Relaxed structures: W2SSe2Te

In W2SSe2Te, one Se atom in 8 (site 1 of 2) was replaced by P or As. All runs used one cell of 24 atoms, in which the atoms and the lattice relaxed.

W2SSe2Te (P3m1), relaxed in r2SCAN+D3(BJ) (VASP):
{"group": "P3m1", "cell": {"a": 3.321, "c": 13.155}, "sites": [["S", "1b", "1/3", "2/3", 0.3807], ["Se", "1c", "2/3", "1/3", 0.6166], ["Se", "1c", "2/3", "1/3", 0.8687], ["Te", "1b", "1/3", "2/3", 0.1231], ["W", "1b", "1/3", "2/3", 0.7428], ["W", "1c", "2/3", "1/3", 0.2681]]}

W2SSe2Te (P3m1), relaxed in rev-vdW-DF2 (VASP):
{"group": "P3m1", "cell": {"a": 3.325, "c": 13.156}, "sites": [["S", "1c", "2/3", "1/3", 0.3817], ["Se", "1a", 0, 0, 0.6153], ["Se", "1a", 0, 0, 0.8706], ["Te", "1c", "2/3", "1/3", 0.1213], ["W", "1a", 0, 0, 0.268], ["W", "1c", "2/3", "1/3", 0.7431]]}

W2SSe2Te (P3m1), relaxed in optB88-vdW (CP2K):
{"group": "P3m1", "cell": {"a": 3.369, "c": 13.369}, "sites": [["S", "1c", "2/3", "1/3", 0.381], ["Se", "1a", 0, 0, 0.6159], ["Se", "1a", 0, 0, 0.8667], ["Te", "1c", "2/3", "1/3", 0.1249], ["W", "1a", 0, 0, 0.2701], ["W", "1c", "2/3", "1/3", 0.7414]]}

P substituting for Se (site 1 of 2) in W2SSe2Te (P3m1), 1 in 8, relaxed in r2SCAN+D3(BJ) (VASP):
{"group": "P3m1", "cell": {"a": 6.649, "c": 12.983}, "sites": [["P", "1a", 0, 0, 0.3757], ["S", "1b", "1/3", "2/3", 0.6168], ["S", "3d", 0.3315, 0.1657, 0.6165], ["Se", "1a", 0, 0, 0.1292], ["Se", "3d", 0.0015, 0.5007, 0.1333], ["Se", "3d", 0.5006, 0.0012, 0.3867], ["Te", "1b", "1/3", "2/3", 0.8767], ["Te", "3d", 0.3339, 0.167, 0.8772], ["W", "1a", 0, 0, 0.7304], ["W", "1b", "1/3", "2/3", 0.2605], ["W", "3d", 0.3271, 0.1635, 0.2604], ["W", "3d", 0.5002, 0.0004, 0.7295]]}

P substituting for Se (site 1 of 2) in W2SSe2Te (P3m1), 1 in 8, relaxed in rev-vdW-DF2 (VASP):
{"group": "P3m1", "cell": {"a": 6.656, "c": 12.98}, "sites": [["P", "1a", 0, 0, 0.3772], ["S", "1b", "1/3", "2/3", 0.6158], ["S", "3d", 0.3313, 0.1656, 0.6154], ["Se", "1a", 0, 0, 0.1275], ["Se", "3d", 0.0014, 0.5007, 0.1312], ["Se", "3d", 0.5006, 0.0012, 0.388], ["Te", "1b", "1/3", "2/3", 0.8786], ["Te", "3d", 0.3339, 0.167, 0.8791], ["W", "1a", 0, 0, 0.7306], ["W", "1b", "1/3", "2/3", 0.2601], ["W", "3d", 0.3276, 0.1638, 0.26], ["W", "3d", 0.5003, 0.0005, 0.7296]]}

P substituting for Se (site 1 of 2) in W2SSe2Te (P3m1), 1 in 8, relaxed in optB88-vdW (CP2K):
{"group": "P3m1", "cell": {"a": 6.744, "c": 13.211}, "sites": [["P", "1a", 0, 0, 0.3752], ["S", "1b", "1/3", "2/3", 0.6173], ["S", "3d", 0.3316, 0.1658, 0.6169], ["Se", "1a", 0, 0, 0.1305], ["Se", "3d", 0.0014, 0.5007, 0.1349], ["Se", "3d", 0.5006, 0.0012, 0.3868], ["Te", "1b", "1/3", "2/3", 0.8754], ["Te", "3d", 0.3338, 0.1669, 0.8758], ["W", "1a", 0, 0, 0.729], ["W", "1b", "1/3", "2/3", 0.2613], ["W", "3d", 0.3268, 0.1634, 0.2612], ["W", "3d", 0.5002, 0.0004, 0.7282]]}

As substituting for Se (site 1 of 2) in W2SSe2Te (P3m1), 1 in 8, relaxed in r2SCAN+D3(BJ) (VASP):
{"group": "P3m1", "cell": {"a": 6.661, "c": 12.985}, "sites": [["As", "1a", 0, 0, 0.3859], ["S", "1b", "1/3", "2/3", 0.6173], ["S", "3d", 0.3317, 0.1658, 0.6171], ["Se", "1a", 0, 0, 0.1307], ["Se", "3d", 0.0017, 0.5009, 0.1316], ["Se", "3d", 0.5004, 0.0008, 0.3851], ["Te", "1b", "1/3", "2/3", 0.8769], ["Te", "3d", 0.3338, 0.1669, 0.8774], ["W", "1a", 0, 0, 0.7307], ["W", "1b", "1/3", "2/3", 0.2591], ["W", "3d", 0.3312, 0.1656, 0.2588], ["W", "3d", 0.5002, 0.0004, 0.7298]]}

As substituting for Se (site 1 of 2) in W2SSe2Te (P3m1), 1 in 8, relaxed in rev-vdW-DF2 (VASP):
{"group": "P3m1", "cell": {"a": 6.668, "c": 12.983}, "sites": [["As", "1a", 0, 0, 0.3877], ["S", "1b", "1/3", "2/3", 0.6163], ["S", "3d", 0.3314, 0.1657, 0.6161], ["Se", "1a", 0, 0, 0.1289], ["Se", "3d", 0.0016, 0.5008, 0.1294], ["Se", "3d", 0.5004, 0.0008, 0.3863], ["Te", "1b", "1/3", "2/3", 0.8788], ["Te", "3d", 0.3338, 0.1669, 0.8793], ["W", "1a", 0, 0, 0.7309], ["W", "1b", "1/3", "2/3", 0.2587], ["W", "3d", 0.3315, 0.1657, 0.2584], ["W", "3d", 0.5002, 0.0004, 0.7299]]}

As substituting for Se (site 1 of 2) in W2SSe2Te (P3m1), 1 in 8, relaxed in optB88-vdW (CP2K):
{"group": "P3m1", "cell": {"a": 6.757, "c": 13.214}, "sites": [["As", "1a", 0, 0, 0.386], ["S", "1b", "1/3", "2/3", 0.6179], ["S", "3d", 0.3318, 0.1659, 0.6177], ["Se", "1a", 0, 0, 0.1322], ["Se", "3d", 0.0016, 0.5008, 0.133], ["Se", "3d", 0.5004, 0.0007, 0.3849], ["Te", "1b", "1/3", "2/3", 0.8756], ["Te", "3d", 0.3337, 0.1668, 0.876], ["W", "1a", 0, 0, 0.7294], ["W", "1b", "1/3", "2/3", 0.2597], ["W", "3d", 0.3313, 0.1656, 0.2594], ["W", "3d", 0.5002, 0.0003, 0.7286]]}
